Relaxed structures: In3PAsSb

One point defect at a time was put into In3PAsSb: As-on-P antisite (site 2 of 2); Sb-on-As antisite (site 1 of 2). The perfect cell has 24 atoms. Its lattice was held, and the atoms relaxed.

In3PAsSb (Pmm2), relaxed in r2SCAN (VASP):
{"group": "Pmm2", "cell": {"a": 4.381, "b": 4.382, "c": 18.528}, "sites": [["As", "1a", 0, 0, 0.3352], ["As", "1a", 0, 0, 0.986], ["In", "1b", 0, 0.5, 0.2536], ["In", "1b", 0, 0.5, 0.6029], ["In", "1b", 0, 0.5, 0.905], ["In", "1c", 0.5, 0, 0.0673], ["In", "1c", 0.5, 0, 0.4169], ["In", "1c", 0.5, 0, 0.7543], ["P", "1a", 0, 0, 0.6789], ["P", "1d", 0.5, 0.5, 0.8296], ["Sb", "1d", 0.5, 0.5, 0.1605], ["Sb", "1d", 0.5, 0.5, 0.5099]]}

In3PAsSb (Pmm2), relaxed in PBEsol (VASP):
{"group": "Pmm2", "cell": {"a": 4.363, "b": 4.364, "c": 18.448}, "sites": [["As", "1a", 0, 0, 0.3354], ["As", "1a", 0, 0, 0.9859], ["In", "1b", 0, 0.5, 0.2537], ["In", "1b", 0, 0.5, 0.6032], ["In", "1b", 0, 0.5, 0.9046], ["In", "1c", 0.5, 0, 0.0672], ["In", "1c", 0.5, 0, 0.4171], ["In", "1c", 0.5, 0, 0.7542], ["P", "1a", 0, 0, 0.6788], ["P", "1d", 0.5, 0.5, 0.8293], ["Sb", "1d", 0.5, 0.5, 0.1605], ["Sb", "1d", 0.5, 0.5, 0.5101]]}

In3PAsSb (Pmm2), relaxed in TM (VASP):
{"group": "Pmm2", "cell": {"a": 4.355, "b": 4.363, "c": 18.419}, "sites": [["As", "1a", 0, 0, 0.0138], ["As", "1a", 0, 0, 0.6652], ["In", "1b", 0, 0.5, 0.2457], ["In", "1b", 0, 0.5, 0.5838], ["In", "1b", 0, 0.5, 0.9327], ["In", "1c", 0.5, 0, 0.0949], ["In", "1c", 0.5, 0, 0.3965], ["In", "1c", 0.5, 0, 0.7469], ["P", "1a", 0, 0, 0.3207], ["P", "1d", 0.5, 0.5, 0.1703], ["Sb", "1d", 0.5, 0.5, 0.4901], ["Sb", "1d", 0.5, 0.5, 0.8396]]}

A neutral As-on-P antisite (site 2 of 2) in In3PAsSb (Pmm2), 24-atom cell, relaxed in r2SCAN (VASP):
24
Lattice="-4.3817 4.3813 0 4.3817 4.3813 0 0 4.3813 -18.5279" pbc="T T T"
In -0.015 6.572 -17.254
In 0.015 10.953 -17.254
Sb 2.191 6.572 -15.552
Sb -2.191 6.572 -15.522
In -2.191 8.773 -13.82
In 2.191 8.753 -13.82
As 0 4.381 -12.317
As 0 8.763 -12.317
In -0.01 6.572 -10.814
In 0.01 10.953 -10.814
Sb -2.191 6.572 -9.085
Sb 2.191 6.572 -9.114
In -2.191 4.367 -7.384
In 2.191 4.396 -7.384
P 0 4.381 -5.985
P 0 8.763 -5.985
In 0.039 2.191 -4.593
In -0.039 6.572 -4.593
P -2.191 6.572 -3.16
As 2.191 6.572 -3.155
In 2.191 4.338 -1.719
In -2.191 4.425 -1.719
As 0 4.381 -0.224
As 0 8.763 -0.224

A neutral As-on-P antisite (site 2 of 2) in In3PAsSb (Pmm2), 24-atom cell, relaxed in PBEsol (VASP):
24
Lattice="-4.3639 4.363 0 4.3639 4.363 0 0 4.363 -18.4485" pbc="T T T"
In -0.02 6.544 -17.18
In 0.02 10.907 -17.18
Sb 2.182 6.544 -15.491
Sb -2.182 6.544 -15.449
In -2.182 8.741 -13.76
In 2.182 8.711 -13.76
As 0 4.363 -12.262
As 0 8.726 -12.262
In -0.015 6.544 -10.763
In 0.015 10.907 -10.763
Sb 2.182 6.544 -9.077
Sb -2.182 6.544 -9.038
In -2.182 4.344 -7.348
In 2.182 4.382 -7.348
P 0 4.363 -5.961
P 0 8.726 -5.961
In 0.04 2.181 -4.578
In -0.04 6.544 -4.578
P -2.182 6.544 -3.151
As 2.182 6.544 -3.144
In 2.182 4.316 -1.715
In -2.182 4.41 -1.715
As 0 4.363 -0.224
As 0 8.726 -0.224

A neutral As-on-P antisite (site 2 of 2) in In3PAsSb (Pmm2), 24-atom cell, relaxed in TM (VASP):
24
Lattice="-4.3555 4.3626 0 4.3555 4.3626 0 0 4.3626 -18.4191" pbc="T T T"
In -0.033 6.544 -17.161
In 0.033 10.907 -17.161
Sb 2.178 6.544 -15.484
Sb -2.178 6.544 -15.412
In 2.178 8.696 -13.743
In -2.178 8.754 -13.743
As 0 4.363 -12.245
As 0 8.725 -12.245
In -0.022 6.544 -10.752
In 0.022 10.907 -10.752
Sb 2.178 6.544 -9.065
Sb -2.178 6.544 -9.012
In -2.178 4.339 -7.328
In 2.178 4.387 -7.328
P 0 4.363 -5.94
P 0 8.725 -5.94
In 0.038 2.181 -4.564
In -0.038 6.544 -4.564
P -2.178 6.544 -3.149
As 2.178 6.544 -3.129
In 2.178 4.308 -1.718
In -2.178 4.418 -1.718
As 0 4.363 -0.228
As 0 8.725 -0.228

A neutral Sb-on-As antisite (site 1 of 2) in In3PAsSb (Pmm2), 24-atom cell, relaxed in r2SCAN (VASP):
24
Lattice="-4.3817 4.3813 0 4.3817 4.3813 0 0 4.3813 -18.5279" pbc="T T T"
In 0 6.683 -17.19
In 0 10.843 -17.19
Sb -2.191 6.572 -15.483
Sb 2.191 6.572 -15.483
In -2.228 8.763 -13.774
In 2.228 8.763 -13.774
As 0 8.763 -12.317
As 0 4.381 -12.244
In 0 6.597 -10.787
In 0 10.929 -10.787
Sb -2.191 6.572 -9.083
Sb 2.191 6.572 -9.083
In -2.173 4.381 -7.377
In 2.173 4.381 -7.377
P 0 4.381 -5.963
P 0 8.763 -6.014
In 0 2.166 -4.61
In 0 6.597 -4.61
P -2.191 6.572 -3.233
P 2.191 6.572 -3.233
In -2.122 4.381 -1.847
In 2.122 4.381 -1.847
As 0 4.381 -0.277
Sb 0 8.763 -0.229

A neutral Sb-on-As antisite (site 1 of 2) in In3PAsSb (Pmm2), 24-atom cell, relaxed in PBEsol (VASP):
24
Lattice="-4.3639 4.363 0 4.3639 4.363 0 0 4.363 -18.4485" pbc="T T T"
In 0 6.66 -17.12
In 0 10.792 -17.12
Sb -2.182 6.544 -15.418
Sb 2.182 6.544 -15.418
In -2.229 8.726 -13.714
In 2.229 8.726 -13.714
As 0 8.726 -12.274
As 0 4.363 -12.177
In 0 6.579 -10.736
In 0 10.873 -10.736
Sb -2.182 6.544 -9.039
Sb 2.182 6.544 -9.039
In -2.161 4.363 -7.338
In 2.161 4.363 -7.338
P 0 8.726 -5.99
P 0 4.363 -5.933
In 0 2.156 -4.591
In 0 6.57 -4.591
P -2.182 6.544 -3.222
P 2.182 6.544 -3.222
In -2.119 4.363 -1.847
In 2.119 4.363 -1.847
As 0 4.363 -0.286
Sb 0 8.726 -0.225

A neutral Sb-on-As antisite (site 1 of 2) in In3PAsSb (Pmm2), 24-atom cell, relaxed in TM (VASP):
24
Lattice="-4.3555 4.3626 0 4.3555 4.3626 0 0 4.3626 -18.4191" pbc="T T T"
In 0 6.672 -17.091
In 0 10.778 -17.091
Sb -2.178 6.544 -15.392
Sb 2.178 6.544 -15.392
In -2.232 8.725 -13.692
In 2.232 8.725 -13.692
As 0 8.725 -12.269
As 0 4.363 -12.15
In 0 6.585 -10.729
In 0 10.866 -10.729
Sb -2.178 6.544 -9.027
Sb 2.178 6.544 -9.027
In -2.142 4.363 -7.327
In 2.142 4.363 -7.327
P 0 8.725 -5.993
P 0 4.363 -5.9
In 0 2.139 -4.58
In 0 6.586 -4.58
P -2.178 6.544 -3.215
P 2.178 6.544 -3.215
In -2.119 4.363 -1.843
In 2.119 4.363 -1.843
As 0 4.363 -0.294
Sb 0 8.725 -0.213
